Relaxed structures: SrRuO3

The amount of N in SrRuO3 was varied, by putting it in place of one O atom (5-fold site) in cells of 30, 20 and 10 atoms. In each cell the atoms and the lattice relaxed.

N substituting for O (5-fold site) in SrRuO3 (Cmcm), 5.56% N, relaxed in PBEsol:
30
Lattice="4.7783 5.0354 0.008 -4.7783 5.0354 0.008 0 0.0118 7.4111" pbc="T T T"
Ru 0.018 0.057 0.02
Ru -1.611 5.093 0.028
N -3.186 5.993 0.328
O -0.019 6.285 0.355
O 3.205 6.285 0.355
Sr -0.015 2.557 1.898
O -1.549 4.421 1.882
O 1.593 4.497 1.862
Sr -1.578 7.593 1.906
Sr 1.593 7.558 1.865
O -0.044 9.457 1.89
O -3.186 6.232 3.312
O 0.001 6.268 3.376
O 3.185 6.268 3.376
Ru -0.004 0.012 3.697
Ru -1.589 5.047 3.705
Ru 1.593 5.053 3.715
O -3.186 3.848 4.051
O -0.011 3.848 4.062
O 3.196 3.848 4.062
O -0.004 0.632 5.525
Sr 1.593 2.54 5.522
O -1.589 5.668 5.533
Sr -1.594 2.538 5.56
O 1.593 5.577 5.573
Sr 0.001 7.573 5.568
O -3.186 3.792 7.073
O 0.019 3.786 7.086
O 3.167 3.786 7.086
Ru 1.593 5.05 7.414

N substituting for O (5-fold site) in SrRuO3 (Cmcm), 8.33% N, relaxed in PBEsol:
20
Lattice="-1.5884 5.0591 0.0116 6.3541 0.0001 -0.0005 -3.1765 -0.0169 -7.4098" pbc="T T T"
Ru -3.163 0.034 -7.389
Ru -0.01 0.035 -7.391
N -1.588 0.966 -7.081
O 1.598 1.27 -7.049
Sr 0.018 2.531 -5.524
Sr 3.159 2.568 -5.52
O -1.527 4.427 -5.526
O 1.528 4.439 -5.525
O -1.592 1.18 -4.119
O 1.591 1.225 -4.032
Ru -0.003 -0.003 -3.712
Ru 3.179 -0.001 -3.709
O 3.177 3.86 -3.357
O -0.001 3.852 -3.332
O -0.015 0.614 -1.881
O 3.192 0.618 -1.882
Sr 1.588 2.536 -1.871
Sr -1.591 2.542 -1.847
O 3.164 3.787 -0.351
O 0.01 3.81 -0.32

N substituting for O (5-fold site) in SrRuO3 (Cmcm), 16.7% N, relaxed in PBEsol:
10
Lattice="-3.1673 0 0 -1.5836 5.1028 0.0137 0 -0.0203 -7.4094" pbc="T T T"
Ru -3.167 0.079 -7.378
N -1.584 1.037 -7.046
Sr -3.167 2.598 -5.497
O -1.584 4.431 -5.515
O -1.584 1.204 -4.109
Ru -3.167 0.001 -3.72
O -3.167 3.909 -3.328
O -3.167 0.661 -1.901
Sr -1.584 2.575 -1.867
O -3.167 3.805 -0.336
